Relaxed structures: TiPt3

A uniaxial stress strained TiPt3 along [001]. Positive strain is tensile. The atoms and the rest of the lattice relaxed, so that the only stress is the imposed one.

TiPt3 (Pm-3m), relaxed in optB88-vdW (VASP):
{"group": "Pm-3m", "cell": {"a": 3.952}, "sites": [["Pt", "3c", 0, 0.5, 0.5], ["Ti", "1a", 0, 0, 0]]}

TiPt3 (Pm-3m), relaxed in rMS-RPBEl (VASP):
{"group": "Pm-3m", "cell": {"a": 3.906}, "sites": [["Pt", "3c", 0, 0.5, 0.5], ["Ti", "1a", 0, 0, 0]]}

TiPt3 (Pm-3m), relaxed in TPSS (VASP):
{"group": "Pm-3m", "cell": {"a": 3.925}, "sites": [["Pt", "3c", 0, 0.5, 0.5], ["Ti", "1a", 0, 0, 0]]}

TiPt3 (Pm-3m), relaxed in HSE06 (our DFT code):
{"group": "Pm-3m", "cell": {"a": 3.909}, "sites": [["Pt", "3c", 0, 0.5, 0.5], ["Ti", "1a", 0, 0, 0]]}

TiPt3 (Pm-3m), -1% uniaxial strain along [001], relaxed in r2SCAN (our DFT code):
{"group": "P4/mmm", "cell": {"a": 3.935, "c": 3.882}, "sites": [["Pt", "1c", 0.5, 0.5, 0], ["Pt", "2e", 0, 0.5, 0.5], ["Ti", "1a", 0, 0, 0]]}

TiPt3 (Pm-3m), -1% uniaxial strain along [001], relaxed in PBEsol (our DFT code):
{"group": "P4/mmm", "cell": {"a": 3.914, "c": 3.86}, "sites": [["Pt", "1c", 0.5, 0.5, 0], ["Pt", "2e", 0, 0.5, 0.5], ["Ti", "1a", 0, 0, 0]]}

TiPt3 (Pm-3m), -1% uniaxial strain along [001], relaxed in optB88-vdW (VASP):
{"group": "P4/mmm", "cell": {"a": 3.967, "c": 3.913}, "sites": [["Pt", "1c", 0.5, 0.5, 0], ["Pt", "2e", 0, 0.5, 0.5], ["Ti", "1a", 0, 0, 0]]}

TiPt3 (Pm-3m), -1% uniaxial strain along [001], relaxed in rMS-RPBEl (VASP):
{"group": "P4/mmm", "cell": {"a": 3.92, "c": 3.867}, "sites": [["Pt", "1c", 0.5, 0.5, 0], ["Pt", "2e", 0, 0.5, 0.5], ["Ti", "1a", 0, 0, 0]]}

TiPt3 (Pm-3m), -1% uniaxial strain along [001], relaxed in TPSS (VASP):
{"group": "P4/mmm", "cell": {"a": 3.939, "c": 3.885}, "sites": [["Pt", "1c", 0.5, 0.5, 0], ["Pt", "2e", 0, 0.5, 0.5], ["Ti", "1a", 0, 0, 0]]}

TiPt3 (Pm-3m), -1% uniaxial strain along [001], relaxed in HSE06 (our DFT code):
{"group": "P4/mmm", "cell": {"a": 3.923, "c": 3.87}, "sites": [["Pt", "1c", 0.5, 0.5, 0], ["Pt", "2e", 0, 0.5, 0.5], ["Ti", "1a", 0, 0, 0]]}

TiPt3 (Pm-3m), -0.5% uniaxial strain along [001], relaxed in r2SCAN (our DFT code):
{"group": "P4/mmm", "cell": {"a": 3.928, "c": 3.901}, "sites": [["Pt", "1c", 0.5, 0.5, 0], ["Pt", "2e", 0, 0.5, 0.5], ["Ti", "1a", 0, 0, 0]]}

TiPt3 (Pm-3m), -0.5% uniaxial strain along [001], relaxed in PBEsol (our DFT code):
{"group": "P4/mmm", "cell": {"a": 3.906, "c": 3.88}, "sites": [["Pt", "1c", 0.5, 0.5, 0], ["Pt", "2e", 0, 0.5, 0.5], ["Ti", "1a", 0, 0, 0]]}

TiPt3 (Pm-3m), -0.5% uniaxial strain along [001], relaxed in optB88-vdW (VASP):
{"group": "P4/mmm", "cell": {"a": 3.959, "c": 3.932}, "sites": [["Pt", "1c", 0.5, 0.5, 0], ["Pt", "2e", 0, 0.5, 0.5], ["Ti", "1a", 0, 0, 0]]}

TiPt3 (Pm-3m), -0.5% uniaxial strain along [001], relaxed in rMS-RPBEl (VASP):
{"group": "P4/mmm", "cell": {"a": 3.913, "c": 3.886}, "sites": [["Pt", "1c", 0.5, 0.5, 0], ["Pt", "2e", 0, 0.5, 0.5], ["Ti", "1a", 0, 0, 0]]}

TiPt3 (Pm-3m), -0.5% uniaxial strain along [001], relaxed in TPSS (VASP):
{"group": "P4/mmm", "cell": {"a": 3.932, "c": 3.905}, "sites": [["Pt", "1c", 0.5, 0.5, 0], ["Pt", "2e", 0, 0.5, 0.5], ["Ti", "1a", 0, 0, 0]]}

TiPt3 (Pm-3m), -0.5% uniaxial strain along [001], relaxed in HSE06 (our DFT code):
{"group": "P4/mmm", "cell": {"a": 3.916, "c": 3.89}, "sites": [["Pt", "1c", 0.5, 0.5, 0], ["Pt", "2e", 0, 0.5, 0.5], ["Ti", "1a", 0, 0, 0]]}

TiPt3 (Pm-3m), +0.5% uniaxial strain along [001], relaxed in r2SCAN (our DFT code):
{"group": "P4/mmm", "cell": {"a": 3.914, "c": 3.94}, "sites": [["Pt", "1c", 0.5, 0.5, 0], ["Pt", "2e", 0, 0.5, 0.5], ["Ti", "1a", 0, 0, 0]]}

TiPt3 (Pm-3m), +0.5% uniaxial strain along [001], relaxed in PBEsol (our DFT code):
{"group": "P4/mmm", "cell": {"a": 3.893, "c": 3.919}, "sites": [["Pt", "1c", 0.5, 0.5, 0], ["Pt", "2e", 0, 0.5, 0.5], ["Ti", "1a", 0, 0, 0]]}

TiPt3 (Pm-3m), +0.5% uniaxial strain along [001], relaxed in optB88-vdW (VASP):
{"group": "P4/mmm", "cell": {"a": 3.945, "c": 3.972}, "sites": [["Pt", "1c", 0.5, 0.5, 0], ["Pt", "2e", 0, 0.5, 0.5], ["Ti", "1a", 0, 0, 0]]}

TiPt3 (Pm-3m), +0.5% uniaxial strain along [001], relaxed in rMS-RPBEl (VASP):
{"group": "P4/mmm", "cell": {"a": 3.899, "c": 3.926}, "sites": [["Pt", "1c", 0.5, 0.5, 0], ["Pt", "2e", 0, 0.5, 0.5], ["Ti", "1a", 0, 0, 0]]}

TiPt3 (Pm-3m), +0.5% uniaxial strain along [001], relaxed in TPSS (VASP):
{"group": "P4/mmm", "cell": {"a": 3.918, "c": 3.944}, "sites": [["Pt", "1c", 0.5, 0.5, 0], ["Pt", "2e", 0, 0.5, 0.5], ["Ti", "1a", 0, 0, 0]]}

TiPt3 (Pm-3m), +0.5% uniaxial strain along [001], relaxed in HSE06 (our DFT code):
{"group": "P4/mmm", "cell": {"a": 3.902, "c": 3.929}, "sites": [["Pt", "1c", 0.5, 0.5, 0], ["Pt", "2e", 0, 0.5, 0.5], ["Ti", "1a", 0, 0, 0]]}

TiPt3 (Pm-3m), +1% uniaxial strain along [001], relaxed in r2SCAN (our DFT code):
{"group": "P4/mmm", "cell": {"a": 3.907, "c": 3.96}, "sites": [["Pt", "1c", 0.5, 0.5, 0], ["Pt", "2e", 0, 0.5, 0.5], ["Ti", "1a", 0, 0, 0]]}

TiPt3 (Pm-3m), +1% uniaxial strain along [001], relaxed in PBEsol (our DFT code):
{"group": "P4/mmm", "cell": {"a": 3.886, "c": 3.938}, "sites": [["Pt", "1c", 0.5, 0.5, 0], ["Pt", "2e", 0, 0.5, 0.5], ["Ti", "1a", 0, 0, 0]]}

TiPt3 (Pm-3m), +1% uniaxial strain along [001], relaxed in optB88-vdW (VASP):
{"group": "P4/mmm", "cell": {"a": 3.939, "c": 3.992}, "sites": [["Pt", "1c", 0.5, 0.5, 0], ["Pt", "2e", 0, 0.5, 0.5], ["Ti", "1a", 0, 0, 0]]}

TiPt3 (Pm-3m), +1% uniaxial strain along [001], relaxed in rMS-RPBEl (VASP):
{"group": "P4/mmm", "cell": {"a": 3.893, "c": 3.945}, "sites": [["Pt", "1c", 0.5, 0.5, 0], ["Pt", "2e", 0, 0.5, 0.5], ["Ti", "1a", 0, 0, 0]]}

TiPt3 (Pm-3m), +1% uniaxial strain along [001], relaxed in TPSS (VASP):
{"group": "P4/mmm", "cell": {"a": 3.911, "c": 3.964}, "sites": [["Pt", "1c", 0.5, 0.5, 0], ["Pt", "2e", 0, 0.5, 0.5], ["Ti", "1a", 0, 0, 0]]}

TiPt3 (Pm-3m), +1% uniaxial strain along [001], relaxed in HSE06 (our DFT code):
{"group": "P4/mmm", "cell": {"a": 3.896, "c": 3.948}, "sites": [["Pt", "1c", 0.5, 0.5, 0], ["Pt", "2e", 0, 0.5, 0.5], ["Ti", "1a", 0, 0, 0]]}

TiPt3 (Pm-3m), +1% uniaxial strain along [001], other dimensions held, relaxed in r2SCAN (our DFT code):
{"group": "P4/mmm", "cell": {"a": 3.921, "c": 3.96}, "sites": [["Pt", "1c", 0.5, 0.5, 0], ["Pt", "2e", 0, 0.5, 0.5], ["Ti", "1a", 0, 0, 0]]}

TiPt3 (Pm-3m), +1% uniaxial strain along [001], other dimensions held, relaxed in PBEsol (our DFT code):
{"group": "P4/mmm", "cell": {"a": 3.899, "c": 3.938}, "sites": [["Pt", "1c", 0.5, 0.5, 0], ["Pt", "2e", 0, 0.5, 0.5], ["Ti", "1a", 0, 0, 0]]}

TiPt3 (Pm-3m), +1% uniaxial strain along [001], other dimensions held, relaxed in optB88-vdW (VASP):
{"group": "P4/mmm", "cell": {"a": 3.952, "c": 3.992}, "sites": [["Pt", "1c", 0.5, 0.5, 0], ["Pt", "2e", 0, 0.5, 0.5], ["Ti", "1a", 0, 0, 0]]}

TiPt3 (Pm-3m), +1% uniaxial strain along [001], other dimensions held, relaxed in rMS-RPBEl (VASP):
{"group": "P4/mmm", "cell": {"a": 3.906, "c": 3.945}, "sites": [["Pt", "1c", 0.5, 0.5, 0], ["Pt", "2e", 0, 0.5, 0.5], ["Ti", "1a", 0, 0, 0]]}

TiPt3 (Pm-3m), +1% uniaxial strain along [001], other dimensions held, relaxed in TPSS (VASP):
{"group": "P4/mmm", "cell": {"a": 3.925, "c": 3.964}, "sites": [["Pt", "1c", 0.5, 0.5, 0], ["Pt", "2e", 0, 0.5, 0.5], ["Ti", "1a", 0, 0, 0]]}

TiPt3 (Pm-3m), +1% uniaxial strain along [001], other dimensions held, relaxed in HSE06 (our DFT code):
{"group": "P4/mmm", "cell": {"a": 3.909, "c": 3.948}, "sites": [["Pt", "1c", 0.5, 0.5, 0], ["Pt", "2e", 0, 0.5, 0.5], ["Ti", "1a", 0, 0, 0]]}
